Cubic RhAl3 from first principles

The starting structure is that of CuAl3 (Pm-3m), with Cu replaced by Rh.

The geometry is from PBEsol (GPAW, 500 eV cutoff) under symmetry constraints. Values from the machine-learned potential PET-OMat-S follow a separate relaxation.

Computing times, on virtual CPUs of a shared server
Method | k-points | One run
PBEsol (GPAW) | 9×9×9 | 34 s on 1 CPU
revTPSS (VASP) | 9×9×9 | not given
PET-OMat-S | n/a | under 1 s on 1 CPU
One run is the wall time to compute the 4-atom cell from scratch, at fixed geometry with those k-points, plus any analysis of its bands, orbitals and charges, which differs between methods.

The density of states is a broadened average over interpolated bands, and can be 20% or more from the value at the Fermi level itself. The Fermi velocity is from interpolated bands, which at times puts it 10 to 20% too low.

Property | PBEsol | PET-OMat-S
Formation energy (eV/atom) | −0.487 | −0.504
Volume per atom (Å³) | 14.29 | 14.51
Bulk modulus (GPa) | 146 | 139
Density of states at E_F (states/eV per atom) | 0.31 | n/a
Shear modulus (GPa) | 50 | 50
Debye temperature from elasticity (K) | 423 | 424
Highest phonon at Γ (cm⁻¹) | 367 | 353
Mean Fermi velocity (10⁵ m/s) | 6.2 | n/a

It has no band gap in PBEsol.

At 0 K, PBEsol finds no imaginary vibration at the zone centre.

data_RhAl3
_symmetry_space_group_name_H-M 'Pm-3m'
_symmetry_Int_Tables_number 221
_cell_length_a 3.852
_cell_length_b 3.852
_cell_length_c 3.852
_cell_angle_alpha 90
_cell_angle_beta 90
_cell_angle_gamma 90
loop_
_atom_site_label
_atom_site_fract_x
_atom_site_fract_y
_atom_site_fract_z
Al1 0 0.5 0.5
Rh1 0 0 0